Computed properties of Ti3Fe3CN5 (P3m1)

This crystal was built from Ti3Cr3CN5 (P3m1; itself made from TiN by substitution) by replacing Cr by Al, then replacing Al by Fe.

The geometry is from r2SCAN (VASP, 520 eV cutoff) under symmetry constraints. Values from PBEsol (VASP) and the machine-learned potential PET-OMat-S follow a separate relaxation.

Computing times, on virtual CPUs of a shared Intel Xeon server
Method | k-points | One run
r2SCAN (VASP) | 12×12×2 | 2.2 min on 16 CPUs
PBEsol (VASP) | 12×12×2 | 3.9 min on 4 CPUs
OFR2 (VASP) | 12×12×2 | 4.3 min on 4 CPUs
HSE12s (VASP) | 7×7×1 | 38 min on 16 CPUs
PET-OMat-S | n/a | under 1 s on 1 CPU
One run is the wall time to compute the 12-atom cell from scratch, at fixed geometry with those k-points, plus any analysis of its bands, orbitals and charges, which differs between methods.

A machine-learned potential finds that this structure, once disturbed, distorts and gains at least 142 meV per atom. r2SCAN tends to overstate a metal's moments. The formation energy's elemental references include diamond-cubic C. The density of states is a broadened average over interpolated bands, and can be 20% or more from the value at the Fermi level itself. The spins were started parallel, and another order may lie lower. A review of the runs doubts the volume per atom from r2SCAN (VASP), as the run may have ended in a false, metastable or unconverged electronic or spin state.

The crystal is trigonal (P3m1). Its primitive cell in POSCAR format:
Ti3Fe3CN5
1.0
2.9727 0 0
-1.4864 2.5744 0
0 0 14.1662
C N Ti Fe
1 5 3 3
Direct
0.3333 0.6667 0.4289
0.6667 0.3333 0.0782
0 0 0.2523
0.6667 0.3333 0.5823
0 0 0.7578
0.3333 0.6667 0.9107
0 0 0.9895
0.3333 0.6667 0.1645
0.6667 0.3333 0.3429
0 0 0.4986
0.3333 0.6667 0.6686
0.6667 0.3333 0.8257

Method | Formation energy (eV/atom) | Spin moment per atom (μB) | Volume per atom (Å³) | Density of states within 0.4 eV of E_F (states/eV per atom)
r2SCAN | −0.802 | 0.55 | 9.03 | 0.50
PBEsol | −0.832 | 0.22 | 8.66 | 0.63
PET-OMat-S | −0.706 | n/a | 8.96 | n/a

It has no band gap in r2SCAN, and the states at the Fermi level are mainly Fe d and Ti d. The hybrid HSE06 in the program VASP has no result, as it failed a test of convergence.

At 0 K, PET-OMat-S finds it unstable, with imaginary vibration at the zone centre (down to 83i cm⁻¹).